Relaxed structures: TiSn2Pt2Se10

One point defect at a time was put into TiSn2Pt2Se10: Sn vacancy (site 1 of 2); Li interstitial. The perfect cell has 45 atoms. Its lattice was held, and the atoms relaxed.

TiSn2Pt2Se10 (P3m1), relaxed in r2SCAN+rVV10:
{"group": "P3m1", "cell": {"a": 3.738, "c": 28.983}, "sites": [["Pt", "1a", 0, 0, 0.2068], ["Pt", "1a", 0, 0, 0.3853], ["Se", "1b", "1/3", "2/3", 0.0651], ["Se", "1b", "1/3", "2/3", 0.2512], ["Se", "1b", "1/3", "2/3", 0.4301], ["Se", "1b", "1/3", "2/3", 0.6425], ["Se", "1b", "1/3", "2/3", 0.8608], ["Se", "1c", "2/3", "1/3", 0.162], ["Se", "1c", "2/3", "1/3", 0.3409], ["Se", "1c", "2/3", "1/3", 0.5317], ["Se", "1c", "2/3", "1/3", 0.7501], ["Se", "1c", "2/3", "1/3", 0.9655], ["Sn", "1a", 0, 0, 0.5873], ["Sn", "1a", 0, 0, 0.8055], ["Ti", "1a", 0, 0, 0.015]]}

A neutral Sn vacancy (site 1 of 2) in TiSn2Pt2Se10 (P3m1), 45-atom cell, spin-polarized, relaxed in r2SCAN+rVV10:
44
Lattice="0 -6.4747 0 -5.6072 3.2373 0 0 0 -28.9828" pbc="T T T"
Se -0.095 -4.588 -27.865
Se -1.969 -1.34 -27.868
Se -3.848 1.885 -27.841
Se -1.935 -3.45 -25.067
Se -4.146 -0.639 -24.439
Se -0.619 -0.294 -24.428
Sn -3.934 1.879 -24.07
Sn -1.417 -3.171 -22.571
Se -4.727 -0.984 -22.182
Se -1.192 -0.654 -22.172
Se -3.417 -4.32 -21.559
Se -3.69 -2.296 -18.773
Se -5.562 0.917 -18.79
Se -1.801 0.906 -18.773
Sn -1.814 -3.395 -17.175
Sn -3.69 -0.169 -17.16
Sn -5.566 3.079 -17.161
Se -1.823 -1.251 -15.55
Se -3.694 1.994 -15.574
Se -5.569 -1.238 -15.55
Se -3.754 -2.371 -12.546
Se -0.015 -2.37 -12.546
Se -1.886 0.866 -12.546
Pt -1.886 -3.451 -11.245
Pt -3.755 -0.213 -11.245
Pt -0.017 -0.213 -11.245
Se -0.017 -4.53 -9.956
Se -1.886 -1.293 -9.956
Se -3.755 1.945 -9.957
Se -3.779 -2.39 -7.254
Se -0.042 -2.39 -7.254
Se -1.91 0.848 -7.254
Pt -1.911 -3.469 -5.964
Pt -3.78 -0.232 -5.965
Pt -0.042 -0.232 -5.965
Se -0.042 -4.549 -4.665
Se -1.912 -1.311 -4.665
Se -3.781 1.925 -4.666
Se -3.834 -2.433 -1.767
Se -0.091 -2.422 -1.767
Se -1.973 0.819 -1.767
Ti -1.935 -3.486 -0.356
Ti -3.814 -0.27 -0.313
Ti -0.09 -0.245 -0.315

A neutral Sn vacancy (site 1 of 2) in TiSn2Pt2Se10 (P3m1), 45-atom cell, spin-polarized, relaxed in rVV10:
44
Lattice="0 -6.6281 0 -5.7401 3.3141 0 0 0 -28.4346" pbc="T T T"
Se -0.085 -4.701 -27.299
Se -1.993 -1.39 -27.305
Se -3.941 1.907 -27.276
Se -1.983 -3.507 -24.573
Se -4.342 -0.688 -23.985
Se -0.744 -0.314 -23.976
Sn -4.09 1.924 -23.702
Sn -1.532 -3.254 -21.992
Se -4.866 -0.987 -21.661
Se -1.252 -0.645 -21.653
Se -3.634 -4.462 -21.092
Se -3.797 -2.344 -18.471
Se -5.723 0.931 -18.484
Se -1.862 0.927 -18.472
Sn -1.876 -3.475 -16.821
Sn -3.796 -0.176 -16.811
Sn -5.719 3.154 -16.817
Se -5.717 -1.273 -15.153
Se -1.883 -1.28 -15.153
Se -3.802 2.039 -15.184
Se -3.821 -2.42 -12.393
Se -5.733 0.895 -12.394
Se -1.909 0.895 -12.393
Pt -1.908 -3.525 -11.07
Pt -3.821 -0.211 -11.069
Pt -5.735 3.103 -11.069
Se -5.735 -1.316 -9.761
Se -1.908 -1.316 -9.761
Se -3.821 1.998 -9.763
Se -3.842 -2.446 -7.187
Se -0.018 -2.447 -7.188
Se -1.93 0.87 -7.187
Pt -1.929 -3.55 -5.877
Pt -3.842 -0.236 -5.88
Pt -0.016 -0.236 -5.88
Se -0.015 -4.657 -4.557
Se -1.93 -1.34 -4.557
Se -3.845 1.971 -4.557
Se -3.906 -2.501 -1.764
Se -0.068 -2.484 -1.773
Se -2.002 0.83 -1.764
Ti -1.91 -3.559 -0.411
Ti -3.834 -0.288 -0.265
Ti -0.038 -0.228 -0.269

A neutral Li interstitial in TiSn2Pt2Se10 (P3m1), 45-atom cell, relaxed in r2SCAN+rVV10:
{"group": "P31m", "cell": {"a": 6.475, "c": 28.983}, "sites": [["Li", "1a", 0, 0, 0.6971], ["Pt", "1a", 0, 0, 0.2065], ["Pt", "1a", 0, 0, 0.3833], ["Pt", "2b", "1/3", "2/3", 0.2065], ["Pt", "2b", "1/3", "2/3", 0.3836], ["Se", "3c", 0, 0.3319, 0.6399], ["Se", "3c", 0, 0.3326, 0.4283], ["Se", "3c", 0, 0.3332, 0.2508], ["Se", "3c", 0, 0.3335, 0.0662], ["Se", "3c", 0, 0.3384, 0.8647], ["Se", "3c", 0, 0.6614, 0.5284], ["Se", "3c", 0, 0.6662, 0.3392], ["Se", "3c", 0, 0.6666, 0.1618], ["Se", "3c", 0, 0.6671, 0.9668], ["Se", "3c", 0, 0.6677, 0.7533], ["Sn", "1a", 0, 0, 0.5813], ["Sn", "1a", 0, 0, 0.812], ["Sn", "2b", "1/3", "2/3", 0.5841], ["Sn", "2b", "1/3", "2/3", 0.8093], ["Ti", "1a", 0, 0, 0.017], ["Ti", "2b", "1/3", "2/3", 0.0163]]}

A neutral Li interstitial in TiSn2Pt2Se10 (P3m1), 45-atom cell, relaxed in rVV10:
{"group": "P31m", "cell": {"a": 6.628, "c": 28.435}, "sites": [["Li", "1a", 0, 0, 0.6966], ["Pt", "1a", 0, 0, 0.2064], ["Pt", "1a", 0, 0, 0.3844], ["Pt", "2b", "1/3", "2/3", 0.2065], ["Pt", "2b", "1/3", "2/3", 0.3848], ["Se", "3c", 0, 0.3321, 0.431], ["Se", "3c", 0, 0.3331, 0.2523], ["Se", "3c", 0, 0.3334, 0.0676], ["Se", "3c", 0, 0.3338, 0.6418], ["Se", "3c", 0, 0.3407, 0.8668], ["Se", "3c", 0, 0.6592, 0.525], ["Se", "3c", 0, 0.6656, 0.7503], ["Se", "3c", 0, 0.666, 0.3389], ["Se", "3c", 0, 0.6665, 0.1603], ["Se", "3c", 0, 0.6672, 0.9659], ["Sn", "1a", 0, 0, 0.5799], ["Sn", "1a", 0, 0, 0.8124], ["Sn", "2b", "1/3", "2/3", 0.5838], ["Sn", "2b", "1/3", "2/3", 0.8086], ["Ti", "1a", 0, 0, 0.0174], ["Ti", "2b", "1/3", "2/3", 0.0156]]}
